Relaxed structures: Sc3GaN4

In Sc3GaN4, one N atom in 16 (next to 5 Sc) was replaced by O or Sb. All runs used one cell of 32 atoms, in which the atoms and the lattice relaxed.

O substituting for N (next to 5 Sc) in Sc3GaN4 (Pm), 1 in 16, relaxed in PBE (VASP):
32
Lattice="-4.5276 0 -6.3602 4.5274 0 -6.3626 4.5275 -7.2534 -0.0012" pbc="T T T"
N 2.548 -3.627 -10.679
Sc 0.262 0 -10.649
N 0.275 -3.612 -8.483
Sc 2.533 -3.627 -8.48
N 4.802 -3.641 -8.484
Sc -2.057 0 -8.475
O 0.276 0 -8.495
Sc 2.596 0 -8.477
N 2.552 -5.456 -7.354
N 7.063 -5.455 -7.356
Sc 0.265 -5.427 -7.367
Sc 4.794 -5.429 -7.37
N -1.976 -1.797 -7.353
Sc 0.266 -1.824 -7.369
N 2.536 -1.798 -7.355
Sc 4.793 -1.826 -7.368
N 0.316 -5.448 -5.288
Ga 2.484 -5.437 -5.323
N 4.843 -5.443 -5.313
Ga 7.012 -5.436 -5.325
Ga -2.044 -1.817 -5.322
N 0.316 -1.811 -5.312
Ga 2.484 -1.817 -5.324
N 4.844 -1.805 -5.289
Sc 0.262 -3.624 -4.266
N 2.548 -3.626 -4.318
Sc 4.789 -3.63 -4.267
N -1.987 0 -4.296
Sc 0.261 0 -4.281
N 2.557 0 -4.297
Sc 2.533 -3.626 -2.119
N 0.274 0 -2.128

Sb substituting for N (next to 5 Sc) in Sc3GaN4 (Pm), 1 in 16, relaxed in PBE (VASP):
32
Lattice="-5.2787 0 -6.1929 5.2632 0 -6.183 5.271 -7.0572 0.0049" pbc="T T T"
N 0.647 -1.719 -11.329
Sc -0.394 0 -10.897
N 3.17 -3.455 -10.355
Sc -2.53 0 -8.308
Sb 0.543 0 -8.325
N 5.822 -3.593 -8.22
N 0.551 -3.464 -8.225
Sc 2.633 -3.335 -8.248
Sc 3.384 0 -8.217
Sc 0.405 -5.251 -7.207
N 2.85 -5.199 -7.166
N -2.421 -1.858 -7.171
Sc 5.676 -1.806 -7.202
N 3.476 -1.779 -7.041
Sc 4.959 -4.928 -6.917
Sc -0.312 -2.129 -6.922
Ga 2.587 -1.927 -5.251
Ga 7.858 -5.13 -5.246
Ga 2.602 -5.388 -5.062
N 0.655 -5.338 -5.141
N 5.925 -5.099 -5.114
N 0.654 -1.958 -5.119
Ga -2.669 -1.669 -5.067
N -1.831 0 -4.289
Sc 0.384 0 -4.299
N 2.807 0 -4.274
N 3.178 -3.602 -4.167
Sc 0.052 -3.651 -4.064
Sc 5.323 -3.406 -4.059
Sc 2.64 -3.722 -2.06
N 0.473 0 -2.142
N 3.484 -5.278 -0.853
